Crystal record: Zr4ZnAsN2 (P-6m2)

Zr4ZnAsN2 was modelled from Ti4ZnAsN2 (P-6m2) by replacing Ti by Zr.

The geometry is from r2SCAN (500 eV cutoff) under symmetry constraints. Values from PBEsol and the machine-learned potential PET-OMat-S follow a separate relaxation.

Computing times, on virtual CPUs of a shared AMD EPYC server
Method | k-points | One run
r2SCAN | 14×14×3 | 65 s on 1 CPU
PBEsol | 14×14×3 | 38 s on 1 CPU
r2SCAN+SOC | 14×14×3 | 2.2 min on 1 CPU
HSE06 | 11×11×3 | 86 s on 6 CPUs
PET-OMat-S | n/a | under 1 s on 1 CPU
One run is the wall time to compute the 8-atom cell from scratch, at fixed geometry with those k-points, plus any analysis of its bands, orbitals and charges, which differs between methods.

The resistivity is only the part that phonons cause in a perfect, ordered crystal, by the Boltzmann equation with harmonic phonons and no thermal expansion. In tests, half of 74 compounds measured 1.1 to 2 times r2SCAN's value, or 1.2 to 2.1 times PBEsol's, in part from their defects. A quarter measured more, carbides often several times as much, and a few about a third less than was computed. The mean over directions is the inverse of the mean conductivity, and is near a polycrystal's value.

data_Zr4ZnAsN2
_symmetry_space_group_name_H-M 'P-6m2'
_symmetry_Int_Tables_number 187
_cell_length_a 3.367
_cell_length_b 3.367
_cell_length_c 13.101
_cell_angle_alpha 90
_cell_angle_beta 90
_cell_angle_gamma 120
loop_
_atom_site_label
_atom_site_fract_x
_atom_site_fract_y
_atom_site_fract_z
N1 0.3333 0.6667 0.259
Zr1 0.6667 0.3333 0.3549
Zr2 0 0 0.1688
Zn1 0.6667 0.3333 0
As1 0 0 0.5

At 0 K, r2SCAN finds no imaginary vibration in a supercell of 400 atoms.

Method | Formation energy (eV/atom) | Volume per atom (Å³) | Resistivity from phonons at 300 K (mean over directions), in μΩ cm | Bulk modulus (GPa)
r2SCAN | −1.294 | 16.08 | 36.6 | n/a
PBEsol | −1.279 | 15.66 | 36.9 | 154
PET-OMat-S | −1.191 | 16.24 | n/a | 128

It has no band gap in r2SCAN, and the states at the Fermi level are mainly Zr d. It has none in HSE06 either.